Relaxed structures: TeSe5

In TeSe5, one Se atom in 25 (site 3 of 5) was replaced by P, Sb or Bi. All runs used one cell of 30 atoms, in which the atoms and the lattice relaxed.

TeSe5 (P1), relaxed in SCAN (VASP) (doubtful: it relaxed to a cell whose proportions differ from the given one's by over 8%):
30
Lattice="-8.0397 -2.6923 3.4784 -0.1107 0.1161 -9.2292 1.4076 -11.3893 3.3447" pbc="T T T"
Se -0.401 -0.53 -8.553
Se -1.706 -3.37 -5.342
Se -0.353 -7.574 -5.141
Se -0.433 -1.367 -5.101
Se -5.734 -5.454 -4.692
Te -4.737 -2.072 -4.624
Te -2.025 -10.622 -4.49
Se -3.515 -6.31 -4.456
Se -3.01 -6.21 -2.132
Se -4.369 -1.864 -2.065
Se -1.657 -10.414 -1.931
Se -1.737 -4.206 -1.891
Se -0.303 -8.441 -1.749
Se -0.796 -0.747 -1.648
Se -5.761 -12.609 -1.488
Se -7.038 -8.294 -1.481
Te -6.041 -4.912 -1.414
Se -4.82 -9.149 -1.246
Se -4.314 -9.049 1.079
Se -5.673 -4.704 1.145
Se -3.041 -7.046 1.32
Se -4.319 -2.731 1.327
Se -1.607 -11.281 1.461
Te -0.61 -7.898 1.529
Se -2.1 -3.586 1.563
Te -7.346 -7.751 1.797
Se -6.124 -11.989 1.965
Se -5.618 -11.889 4.289
Se -6.978 -7.543 4.356
Se -4.346 -9.885 4.53

P substituting for Se (site 3 of 5) in TeSe5 (P1), 1 in 25, relaxed in PBEsol (VASP) (doubtful: the cells may differ in a second way, such as a distortion that only some of them made, so their differences needn't come from the stated change):
30
Lattice="-7.8323 -2.5791 2.9707 -0.4566 0.0266 -8.7504 1.3 -10.3508 3.1291" pbc="T T T"
Se -0.692 -0.487 -7.937
Se -2.002 -3.292 -4.987
Se -0.747 -7.084 -4.911
Se -0.742 -1.224 -4.758
Se -5.925 -5.009 -4.693
Te -4.952 -1.961 -4.597
Te -2.327 -9.812 -4.525
Se -3.659 -5.916 -4.486
Se -3.175 -5.797 -2.063
Se -4.503 -1.863 -1.999
Se -2.022 -9.663 -1.902
Se -0.515 -7.663 -1.909
Se -7.134 -7.604 -1.775
Se -1.886 -3.741 -1.839
P -6.079 -11.36 -1.644
Se -4.844 -8.481 -1.606
Te -6.075 -4.623 -1.632
Se -0.706 -0.706 -1.613
Se -6.143 -11.199 0.787
Se -4.345 -8.416 0.831
Se -5.722 -4.49 0.982
Se -3.049 -6.382 1.084
Se -4.289 -2.436 1.107
Se -1.696 -10.191 1.221
Te -0.49 -7.302 1.203
Te -7.24 -7.235 1.276
Se -2.012 -3.377 1.362
Se -6.905 -7.089 3.893
Se -5.578 -11.085 4.021
Se -4.366 -9.013 4.085

P substituting for Se (site 3 of 5) in TeSe5 (P1), 1 in 25, relaxed in SCAN (VASP) (doubtful: the cells may differ in a second way, such as a distortion that only some of them made, so their differences needn't come from the stated change):
30
Lattice="-7.9563 -2.74 3.3624 -0.2234 0.2308 -9.0946 1.4081 -11.3675 3.4503" pbc="T T T"
Se -0.532 -0.221 -8.213
Se -0.437 -7.487 -5.073
Se -1.847 -3.344 -5.149
Se -0.574 -1.357 -4.838
Se -5.8 -5.342 -4.588
Te -4.896 -1.877 -4.526
Te -2.177 -10.529 -4.384
Se -3.587 -6.216 -4.382
Se -3.042 -6.117 -2.056
Se -4.362 -1.788 -2.008
Se -0.257 -8.445 -1.873
Se -1.721 -10.323 -1.829
Se -1.74 -4.131 -1.818
Se -7.027 -8.27 -1.473
Se -0.757 -0.645 -1.464
Se -4.781 -9.066 -1.269
Te -6.075 -4.903 -1.342
P -5.901 -12.33 -1.178
Se -4.232 -9.006 1.075
Se -6.062 -12.121 1.163
Se -5.648 -4.731 1.205
Se -2.895 -7.075 1.299
Se -4.299 -2.739 1.328
Te -0.363 -8.021 1.442
Se -1.552 -11.179 1.568
Se -2.084 -3.598 1.605
Te -7.268 -7.755 1.741
Se -6.899 -7.56 4.298
Se -4.423 -10.034 4.612
Se -5.607 -12.058 4.677

Sb substituting for Se (site 3 of 5) in TeSe5 (P1), 1 in 25, relaxed in PBEsol (VASP) (doubtful: the cells may differ in a second way, such as a distortion that only some of them made, so their differences needn't come from the stated change):
30
Lattice="-7.957 -2.579 2.9635 -0.4363 -0.0987 -8.7787 1.2602 -10.3464 2.9785" pbc="T T T"
Se -0.783 -0.798 -8.06
Se -1.888 -3.439 -5.15
Se -0.796 -7.087 -5.018
Se -0.685 -1.318 -4.924
Se -6.036 -5.128 -4.809
Te -4.818 -2.146 -4.651
Te -2.379 -9.933 -4.639
Se -3.746 -6.008 -4.587
Se -3.227 -5.851 -2.187
Se -2.038 -9.753 -2.036
Se -0.593 -7.714 -1.952
Se -4.573 -1.889 -2.032
Sb -6.204 -11.353 -1.884
Se -7.277 -7.611 -1.901
Se -1.939 -3.792 -1.942
Se -4.962 -8.501 -1.666
Te -6.14 -4.691 -1.732
Se -0.8 -0.767 -1.679
Se -4.486 -8.458 0.765
Se -5.798 -4.539 0.896
Se -6.329 -11.189 0.964
Se -3.163 -6.421 1.001
Se -1.829 -10.253 1.075
Te -0.637 -7.277 1.114
Se -4.309 -2.55 1.09
Te -7.412 -7.246 1.181
Se -2.021 -3.476 1.256
Se -7.027 -7.07 3.784
Se -5.682 -11.026 4.042
Se -4.437 -8.97 4.025

Sb substituting for Se (site 3 of 5) in TeSe5 (P1), 1 in 25, relaxed in SCAN (VASP) (doubtful: the cells may differ in a second way, such as a distortion that only some of them made, so their differences needn't come from the stated change):
30
Lattice="-8.0874 -2.7166 3.3645 -0.1879 0.108 -9.096 1.3842 -11.3121 3.2989" pbc="T T T"
Se -0.582 -0.466 -8.362
Se -1.713 -3.533 -5.292
Se -0.436 -7.489 -5.124
Se -0.507 -1.495 -4.995
Se -5.887 -5.402 -4.661
Te -4.746 -2.069 -4.571
Te -2.196 -10.591 -4.469
Se -3.667 -6.278 -4.442
Se -3.089 -6.142 -2.133
Se -4.469 -1.78 -2.021
Se -1.726 -10.396 -1.929
Se -0.333 -8.447 -1.867
Se -1.799 -4.141 -1.907
Se -7.104 -8.253 -1.572
Se -0.845 -0.697 -1.596
Sb -5.965 -12.182 -1.488
Te -6.125 -4.951 -1.421
Se -4.859 -9.075 -1.3
Se -4.366 -9.003 1.06
Se -5.733 -4.778 1.149
Se -3.012 -7.052 1.24
Se -6.245 -12.005 1.344
Se -4.333 -2.833 1.327
Se -1.672 -11.162 1.409
Te -0.533 -7.924 1.375
Se -2.092 -3.675 1.49
Te -7.448 -7.704 1.665
Se -7.037 -7.494 4.213
Se -4.483 -9.943 4.592
Se -5.701 -11.949 4.726

Bi substituting for Se (site 3 of 5) in TeSe5 (P1), 1 in 25, relaxed in PBEsol (VASP) (doubtful: the cells may differ in a second way, such as a distortion that only some of them made, so their differences needn't come from the stated change):
30
Lattice="-7.9793 -2.5784 2.9858 -0.4166 -0.1094 -8.8 1.2637 -10.3821 2.9691" pbc="T T T"
Se -0.796 -0.889 -8.097
Se -1.838 -3.475 -5.202
Se -0.787 -7.067 -5.055
Se -0.658 -1.331 -4.983
Se -6.036 -5.147 -4.821
Te -2.359 -9.986 -4.646
Se -3.747 -6.025 -4.598
Te -4.769 -2.186 -4.634
Se -3.221 -5.858 -2.205
Se -2.026 -9.809 -2.04
Se -1.935 -3.8 -1.963
Se -4.577 -1.89 -2.012
Bi -6.215 -11.392 -1.868
Se -0.595 -7.758 -1.948
Se -7.285 -7.595 -1.913
Te -6.137 -4.701 -1.738
Se -0.817 -0.778 -1.689
Se -4.969 -8.502 -1.647
Se -4.498 -8.466 0.778
Se -5.815 -4.553 0.897
Se -3.169 -6.433 1.001
Se -6.349 -11.219 1.053
Se -1.84 -10.296 1.083
Te -0.645 -7.289 1.106
Se -4.32 -2.574 1.124
Te -7.432 -7.26 1.183
Se -2.033 -3.521 1.253
Se -7.041 -7.088 3.782
Se -5.688 -11.03 4.014
Se -4.431 -8.983 4.03

Bi substituting for Se (site 3 of 5) in TeSe5 (P1), 1 in 25, relaxed in SCAN (VASP) (doubtful: the cells may differ in a second way, such as a distortion that only some of them made, so their differences needn't come from the stated change):
30
Lattice="-8.0941 -2.7047 3.3611 -0.1862 0.0838 -9.1031 1.4002 -11.3387 3.2716" pbc="T T T"
Se -0.609 -0.595 -8.397
Se -1.672 -3.581 -5.33
Se -0.427 -7.483 -5.161
Se -0.477 -1.527 -5.051
Se -5.887 -5.427 -4.68
Te -2.159 -10.643 -4.492
Se -3.663 -6.296 -4.464
Te -4.687 -2.13 -4.54
Se -3.082 -6.157 -2.158
Se -4.488 -1.77 -1.989
Se -1.71 -10.445 -1.947
Se -0.345 -8.472 -1.866
Se -1.802 -4.149 -1.929
Se -7.101 -8.24 -1.61
Se -0.868 -0.697 -1.621
Bi -5.95 -12.242 -1.509
Te -6.105 -4.964 -1.44
Se -4.862 -9.085 -1.32
Se -4.375 -9.014 1.04
Se -5.743 -4.788 1.14
Se -3.024 -7.061 1.222
Te -0.538 -7.916 1.348
Se -6.254 -11.988 1.407
Se -1.679 -11.183 1.396
Se -4.336 -2.853 1.358
Se -2.094 -3.715 1.48
Te -7.457 -7.704 1.637
Se -7.036 -7.503 4.184
Se -5.687 -11.903 4.647
Se -4.439 -9.919 4.551
